Relaxed structures: Hg3Zn3Se2Te4

In Hg3Zn3Se2Te4, a fraction x of the Zn atoms was replaced by Cd. Every composition used one cell of 24 atoms with 6 of these sites, and the atoms and the lattice relaxed.

Hg3Zn3Se2Te4 (Pmm2), relaxed in r2SCAN (VASP):
{"group": "Pmm2", "cell": {"a": 4.372, "b": 4.387, "c": 18.626}, "sites": [["Hg", "1a", 0, 0, 0.6405], ["Hg", "1d", 0.5, 0.5, 0.1803], ["Hg", "1d", 0.5, 0.5, 0.8294], ["Se", "1b", 0, 0.5, 0.5564], ["Se", "1c", 0.5, 0, 0.4232], ["Te", "1b", 0, 0.5, 0.2754], ["Te", "1b", 0, 0.5, 0.9249], ["Te", "1c", 0.5, 0, 0.0853], ["Te", "1c", 0.5, 0, 0.735], ["Zn", "1a", 0, 0, 0.0049], ["Zn", "1a", 0, 0, 0.3547], ["Zn", "1d", 0.5, 0.5, 0.4902]]}

Hg3Zn3Se2Te4 (Pmm2), relaxed in PBEsol (VASP):
{"group": "Pmm2", "cell": {"a": 4.339, "b": 4.361, "c": 18.479}, "sites": [["Hg", "1a", 0, 0, 0.6406], ["Hg", "1d", 0.5, 0.5, 0.18], ["Hg", "1d", 0.5, 0.5, 0.8293], ["Se", "1b", 0, 0.5, 0.5571], ["Se", "1c", 0.5, 0, 0.423], ["Te", "1b", 0, 0.5, 0.2749], ["Te", "1b", 0, 0.5, 0.9249], ["Te", "1c", 0.5, 0, 0.0854], ["Te", "1c", 0.5, 0, 0.7354], ["Zn", "1a", 0, 0, 0.0049], ["Zn", "1a", 0, 0, 0.3543], ["Zn", "1d", 0.5, 0.5, 0.4902]]}

Hg6Zn5CdSe4Te8 (Fmm2), relaxed in PBEsol (VASP):
{"group": "Fmm2", "cell": {"a": 8.74, "b": 8.785, "c": 37.059}, "sites": [["Cd", "4a", 0, 0, 0.0023], ["Hg", "4a", 0, 0, 0.3204], ["Hg", "4a", 0, 0, 0.8181], ["Hg", "8b", 0.25, 0.25, 0.0921], ["Hg", "8b", 0.25, 0.25, 0.4126], ["Se", "8c", 0, 0.248, 0.278], ["Se", "8d", 0.2493, 0, 0.7121], ["Te", "8c", 0, 0.2382, 0.4597], ["Te", "8c", 0, 0.2487, 0.139], ["Te", "8d", 0.2389, 0, 0.5454], ["Te", "8d", 0.2467, 0, 0.8661], ["Zn", "4a", 0, 0, 0.1785], ["Zn", "4a", 0, 0, 0.5026], ["Zn", "4a", 0, 0, 0.6778], ["Zn", "8b", 0.25, 0.25, 0.2451]]}

Hg6Zn3Cd3Se4Te8 (C2), relaxed in PBEsol (VASP):
{"group": "C2", "cell": {"a": 8.877, "b": 37.236, "c": 6.277, "beta": 134.8}, "sites": [["Cd", "2a", 0, 0.002, 0], ["Cd", "2a", 0, 0.6752, 0], ["Cd", "2b", 0, 0.7471, 0.5], ["Hg", "2a", 0, 0.3223, 0], ["Hg", "2a", 0, 0.8226, 0], ["Hg", "2b", 0, 0.0907, 0.5], ["Hg", "2b", 0, 0.4121, 0.5], ["Hg", "2b", 0, 0.5874, 0.5], ["Hg", "2b", 0, 0.9151, 0.5], ["Se", "4c", 0.2264, 0.212, 0.975], ["Se", "4c", 0.2387, 0.2823, 0.5029], ["Te", "4c", 0.2365, 0.4596, 0.4798], ["Te", "4c", 0.2403, 0.5434, 0.0072], ["Te", "4c", 0.2405, 0.1347, 0.472], ["Te", "4c", 0.2458, 0.8682, 0.9921], ["Zn", "2a", 0, 0.1773, 0], ["Zn", "2a", 0, 0.5008, 0], ["Zn", "2b", 0, 0.2472, 0.5]]}

Hg6ZnCd5Se4Te8 (Fmm2), relaxed in PBEsol (VASP):
{"group": "Fmm2", "cell": {"a": 8.981, "b": 9.009, "c": 37.73}, "sites": [["Cd", "4a", 0, 0, 0.0005], ["Cd", "4a", 0, 0, 0.1744], ["Cd", "4a", 0, 0, 0.5022], ["Cd", "8b", 0.25, 0.25, 0.2472], ["Hg", "4a", 0, 0, 0.3252], ["Hg", "4a", 0, 0, 0.8226], ["Hg", "8b", 0.25, 0.25, 0.0901], ["Hg", "8b", 0.25, 0.25, 0.4125], ["Se", "8c", 0, 0.247, 0.285], ["Se", "8d", 0.2375, 0, 0.7094], ["Te", "8c", 0, 0.238, 0.6345], ["Te", "8c", 0, 0.2482, 0.4572], ["Te", "8d", 0.2473, 0, 0.8683], ["Te", "8d", 0.2476, 0, 0.0456], ["Zn", "4a", 0, 0, 0.6754]]}

Hg3Cd3Se2Te4 (Pmm2), relaxed in r2SCAN (VASP):
{"group": "Pmm2", "cell": {"a": 4.567, "b": 4.567, "c": 19.111}, "sites": [["Cd", "1b", 0, 0.5, 0.4993], ["Cd", "1c", 0.5, 0, 0.0004], ["Cd", "1c", 0.5, 0, 0.3505], ["Hg", "1b", 0, 0.5, 0.1759], ["Hg", "1b", 0, 0.5, 0.8248], ["Hg", "1c", 0.5, 0, 0.6502], ["Se", "1a", 0, 0, 0.4251], ["Se", "1d", 0.5, 0.5, 0.5728], ["Te", "1a", 0, 0, 0.0876], ["Te", "1a", 0, 0, 0.7371], ["Te", "1d", 0.5, 0.5, 0.2634], ["Te", "1d", 0.5, 0.5, 0.9129]]}

Hg3Cd3Se2Te4 (Pmm2), relaxed in PBEsol (VASP):
{"group": "Pmm2", "cell": {"a": 4.524, "b": 4.526, "c": 18.972}, "sites": [["Cd", "1b", 0, 0.5, 0.4992], ["Cd", "1c", 0.5, 0, 0.0004], ["Cd", "1c", 0.5, 0, 0.3501], ["Hg", "1b", 0, 0.5, 0.1756], ["Hg", "1b", 0, 0.5, 0.825], ["Hg", "1c", 0.5, 0, 0.6503], ["Se", "1a", 0, 0, 0.4248], ["Se", "1d", 0.5, 0.5, 0.5733], ["Te", "1a", 0, 0, 0.0876], ["Te", "1a", 0, 0, 0.7376], ["Te", "1d", 0.5, 0.5, 0.263], ["Te", "1d", 0.5, 0.5, 0.9131]]}
